Relaxed structures: K2Li2PtO4

A uniaxial stress strained K2Li2PtO4 along [001]. Positive strain is tensile. Indices refer to the conventional cell of the ordered crystal (C2/m). The atoms and the rest of the lattice relaxed, so that the only stress is the imposed one.

K2Li2PtO4 (C2/m), relaxed in PBEsol:
{"group": "C2/m", "cell": {"a": 11.745, "b": 3.256, "c": 5.933, "beta": 108.71}, "sites": [["K", "4i", 0.1371, 0, 0.5533], ["Li", "4i", 0.1793, 0.5, 0.0001], ["O", "4i", 0.015, 0.5, 0.7956], ["O", "4i", 0.1862, 0, 0.1479], ["Pt", "2a", 0, 0, 0]]}

K2Li2PtO4 (C2/m), -0.5% uniaxial strain along [001], relaxed in HSE06:
{"group": "C2/m", "cell": {"a": 11.799, "b": 3.237, "c": 5.977, "beta": 108.73}, "sites": [["K", "4i", 0.1373, 0, 0.5532], ["Li", "4i", 0.1795, 0.5, 0.9988], ["O", "4i", 0.0159, 0.5, 0.7985], ["O", "4i", 0.1843, 0, 0.1448], ["Pt", "2a", 0, 0, 0]]}

K2Li2PtO4 (C2/m), -0.5% uniaxial strain along [001], relaxed in PBEsol:
{"group": "C2/m", "cell": {"a": 11.75, "b": 3.259, "c": 5.903, "beta": 108.46}, "sites": [["K", "4i", 0.1371, 0, 0.5539], ["Li", "4i", 0.1793, 0.5, 0.0001], ["O", "4i", 0.0153, 0.5, 0.795], ["O", "4i", 0.1858, 0, 0.1474], ["Pt", "2a", 0, 0, 0]]}

K2Li2PtO4 (C2/m), -0.5% uniaxial strain along [001], relaxed in r2SCAN:
{"group": "C2/m", "cell": {"a": 11.778, "b": 3.256, "c": 5.94, "beta": 108.44}, "sites": [["K", "4i", 0.1369, 0, 0.5537], ["Li", "4i", 0.1797, 0.5, 0.9993], ["O", "4i", 0.0163, 0.5, 0.7954], ["O", "4i", 0.1858, 0, 0.1461], ["Pt", "2a", 0, 0, 0]]}

K2Li2PtO4 (C2/m), +0.5% uniaxial strain along [001], relaxed in HSE06:
{"group": "C2/m", "cell": {"a": 11.791, "b": 3.232, "c": 6.038, "beta": 109.23}, "sites": [["K", "4i", 0.1375, 0, 0.5521], ["Li", "4i", 0.1795, 0.5, 0.9985], ["O", "4i", 0.0152, 0.5, 0.7996], ["O", "4i", 0.1851, 0, 0.1454], ["Pt", "2a", 0, 0, 0]]}

K2Li2PtO4 (C2/m), +0.5% uniaxial strain along [001], relaxed in PBEsol:
{"group": "C2/m", "cell": {"a": 11.741, "b": 3.254, "c": 5.962, "beta": 108.95}, "sites": [["K", "4i", 0.1372, 0, 0.5528], ["Li", "4i", 0.1794, 0.5, 0], ["O", "4i", 0.0147, 0.5, 0.7961], ["O", "4i", 0.1866, 0, 0.1483], ["Pt", "2a", 0, 0, 0]]}

K2Li2PtO4 (C2/m), +0.5% uniaxial strain along [001], relaxed in r2SCAN:
{"group": "C2/m", "cell": {"a": 11.767, "b": 3.251, "c": 6.0, "beta": 108.88}, "sites": [["K", "4i", 0.137, 0, 0.5526], ["Li", "4i", 0.1798, 0.5, 0.9991], ["O", "4i", 0.0158, 0.5, 0.7965], ["O", "4i", 0.1865, 0, 0.1468], ["Pt", "2a", 0, 0, 0]]}

K2Li2PtO4 (C2/m), +1% uniaxial strain along [001], relaxed in HSE06:
{"group": "C2/m", "cell": {"a": 11.789, "b": 3.23, "c": 6.068, "beta": 109.5}, "sites": [["K", "4i", 0.1377, 0, 0.5516], ["Li", "4i", 0.1795, 0.5, 0.9984], ["O", "4i", 0.0149, 0.5, 0.8001], ["O", "4i", 0.1855, 0, 0.1456], ["Pt", "2a", 0, 0, 0]]}

K2Li2PtO4 (C2/m), +1% uniaxial strain along [001], relaxed in PBEsol:
{"group": "C2/m", "cell": {"a": 11.737, "b": 3.252, "c": 5.992, "beta": 109.2}, "sites": [["K", "4i", 0.1373, 0, 0.5522], ["Li", "4i", 0.1794, 0.5, 0.9998], ["O", "4i", 0.0143, 0.5, 0.7966], ["O", "4i", 0.1869, 0, 0.1486], ["Pt", "2a", 0, 0, 0]]}

K2Li2PtO4 (C2/m), +1% uniaxial strain along [001], relaxed in r2SCAN:
{"group": "C2/m", "cell": {"a": 11.763, "b": 3.249, "c": 6.03, "beta": 109.11}, "sites": [["K", "4i", 0.1371, 0, 0.5521], ["Li", "4i", 0.1798, 0.5, 0.999], ["O", "4i", 0.0155, 0.5, 0.797], ["O", "4i", 0.1869, 0, 0.1471], ["Pt", "2a", 0, 0, 0]]}

K2Li2PtO4 (C2/m), +1% uniaxial strain along [001], other dimensions held, relaxed in HSE06:
{"group": "C2/m", "cell": {"a": 11.808, "b": 3.235, "c": 6.068, "beta": 109.15}, "sites": [["K", "4i", 0.1375, 0, 0.5516], ["Li", "4i", 0.1795, 0.5, 0.9991], ["O", "4i", 0.0155, 0.5, 0.8006], ["O", "4i", 0.1849, 0, 0.1453], ["Pt", "2a", 0, 0, 0]]}

K2Li2PtO4 (C2/m), +1% uniaxial strain along [001], other dimensions held, relaxed in PBEsol:
{"group": "C2/m", "cell": {"a": 11.757, "b": 3.256, "c": 5.992, "beta": 108.89}, "sites": [["K", "4i", 0.1372, 0, 0.5522], ["Li", "4i", 0.1794, 0.5, 0.0004], ["O", "4i", 0.0149, 0.5, 0.7971], ["O", "4i", 0.1864, 0, 0.1483], ["Pt", "2a", 0, 0, 0]]}

K2Li2PtO4 (C2/m), +1% uniaxial strain along [001], other dimensions held, relaxed in r2SCAN:
{"group": "C2/m", "cell": {"a": 11.785, "b": 3.254, "c": 6.03, "beta": 108.83}, "sites": [["K", "4i", 0.137, 0, 0.5521], ["Li", "4i", 0.1798, 0.5, 0.9995], ["O", "4i", 0.0159, 0.5, 0.7975], ["O", "4i", 0.1864, 0, 0.1467], ["Pt", "2a", 0, 0, 0]]}
